Relaxed structures: GaAl5P2Sb4

A uniaxial stress strained GaAl5P2Sb4 along [010]. Positive strain is tensile. Indices refer to the conventional cell of the ordered crystal (Cm). The atoms and the rest of the lattice relaxed, so that the only stress is the imposed one.

GaAl5P2Sb4 (Cm), +1.5% uniaxial strain along [010], relaxed in PBEsol (VASP):
{"group": "Cm", "cell": {"a": 15.429, "b": 4.242, "c": 9.984, "beta": 106.05}, "sites": [["Al", "2a", 0.0595, 0, 0.6293], ["Al", "2a", 0.1112, 0, 0.2219], ["Al", "2a", 0.2788, 0.5, 0.5834], ["Al", "2a", 0.3853, 0, 0.2766], ["Al", "2a", 0.4455, 0, 0.8638], ["Ga", "2a", 0.2189, 0.5, 0.923], ["P", "2a", 0.1484, 0.5, 0.6807], ["P", "2a", 0.4333, 0.5, 0.7354], ["Sb", "2a", 0.0986, 0.5, 0.0623], ["Sb", "2a", 0.2644, 0, 0.4204], ["Sb", "2a", 0.3194, 0, 0.9986], ["Sb", "2a", 0.4865, 0.5, 0.3549]]}

GaAl5P2Sb4 (Cm), +3% uniaxial strain along [010], relaxed in PBEsol (VASP):
{"group": "Cm", "cell": {"a": 15.379, "b": 4.304, "c": 9.944, "beta": 106.2}, "sites": [["Al", "2a", 0.0591, 0, 0.6287], ["Al", "2a", 0.1117, 0, 0.2219], ["Al", "2a", 0.279, 0.5, 0.5837], ["Al", "2a", 0.3854, 0, 0.2763], ["Al", "2a", 0.446, 0, 0.8641], ["Ga", "2a", 0.2189, 0.5, 0.9223], ["P", "2a", 0.1473, 0.5, 0.679], ["P", "2a", 0.4339, 0.5, 0.7374], ["Sb", "2a", 0.0995, 0.5, 0.0644], ["Sb", "2a", 0.2653, 0, 0.4228], ["Sb", "2a", 0.3183, 0, 0.9968], ["Sb", "2a", 0.4854, 0.5, 0.3529]]}

GaAl5P2Sb4 (Cm), +4.5% uniaxial strain along [010], relaxed in PBEsol (VASP):
{"group": "Cm", "cell": {"a": 15.326, "b": 4.367, "c": 9.903, "beta": 106.35}, "sites": [["Al", "2a", 0.0587, 0, 0.6279], ["Al", "2a", 0.1124, 0, 0.2221], ["Al", "2a", 0.2792, 0.5, 0.5842], ["Al", "2a", 0.3854, 0, 0.2757], ["Al", "2a", 0.4466, 0, 0.8644], ["Ga", "2a", 0.2189, 0.5, 0.9214], ["P", "2a", 0.1461, 0.5, 0.6771], ["P", "2a", 0.4346, 0.5, 0.7396], ["Sb", "2a", 0.1006, 0.5, 0.0668], ["Sb", "2a", 0.2663, 0, 0.4254], ["Sb", "2a", 0.3171, 0, 0.9948], ["Sb", "2a", 0.4841, 0.5, 0.3507]]}

GaAl5P2Sb4 (Cm), +4.5% uniaxial strain along [010], other dimensions held, relaxed in PBEsol (VASP):
{"group": "Cm", "cell": {"a": 15.476, "b": 4.367, "c": 10.023, "beta": 105.9}, "sites": [["Al", "2a", 0.059, 0, 0.6283], ["Al", "2a", 0.1121, 0, 0.2216], ["Al", "2a", 0.2793, 0.5, 0.5829], ["Al", "2a", 0.386, 0, 0.2764], ["Al", "2a", 0.4458, 0, 0.8646], ["Ga", "2a", 0.2189, 0.5, 0.9222], ["P", "2a", 0.1477, 0.5, 0.6795], ["P", "2a", 0.4338, 0.5, 0.7378], ["Sb", "2a", 0.0991, 0.5, 0.0647], ["Sb", "2a", 0.2653, 0, 0.4227], ["Sb", "2a", 0.3175, 0, 0.997], ["Sb", "2a", 0.4852, 0.5, 0.3526]]}
